Monoclinic MgZnGe2Te6 from first principles

This crystal was built from MgGeTe3 (Pm; itself made from Sb2Se3 by substitution) by replacing 50% of the Mg by Zn in an ordered pattern.

Structure relaxed by PBEsol in the program VASP. Also run on that structure: the hybrid HSE06 (VASP). Relaxed separately: the machine-learned potential PET-OMAD-S.

Computing times, on virtual CPUs of a shared server
Method | k-points | One run
PBEsol (VASP) | 2×5×2 | 4.6 min on 4 CPUs
revTPSS (VASP) | 2×5×2 | 6 min on 8 CPUs
HSE06 (VASP) | 1×3×1 | 4.8 min on 2 CPUs
PET-OMAD-S | n/a | under 1 s on 1 CPU
One run is the wall time to compute the 20-atom cell from scratch, at fixed geometry with those k-points, plus any analysis of its bands, orbitals and charges, which differs between methods.

A machine-learned potential finds that this structure, once disturbed, distorts and gains at least 7 meV per atom. The HSE06 k-mesh misses a band edge, which was reached by a step of 0.32 eV along the PBEsol bands. Spin-orbit coupling is left out of the properties listed below, though the crystal holds Te.

The crystal is monoclinic (Pm). Its primitive cell in POSCAR format:
MgZnGe2Te6
1.0
0 9.6922 -0.0787
4.2057 0 0
0 0.2775 -13.7816
Mg Zn Ge Te
2 2 4 12
Direct
0.0029 0 0.119
0.8547 0 0.4967
0.639 0 0.9928
0.1624 0.5 0.5089
0.974 0.5 0.8534
0.542 0.5 0.3576
0.4812 0 0.6464
0.3235 0.5 0.0274
0.1691 0 0.9419
0.8189 0.5 0.0238
0.6672 0.5 0.5342
0.3349 0 0.4763
0.1484 0.5 0.2115
0.8206 0 0.7654
0.7021 0 0.269
0.3266 0.5 0.7374
0.0599 0 0.6374
0.9679 0.5 0.3764
0.5328 0.5 0.8787
0.4722 0 0.1457

Mg has 5 Te at 2.82 to 3.07 Å; Zn has 5 Te at 2.62 to 2.91 Å.

Method | Band gap (eV) | Formation energy (eV/atom) | Volume per atom (Å³)
PBEsol | 0.00 | −0.154 | 28.08
HSE06 | 0.53 | n/a | n/a
PET-OMAD-S | n/a | −0.172 | 28.13

It has no band gap in PBEsol.

At 0 K, PET-OMAD-S finds a vibration that is very soft or unstable.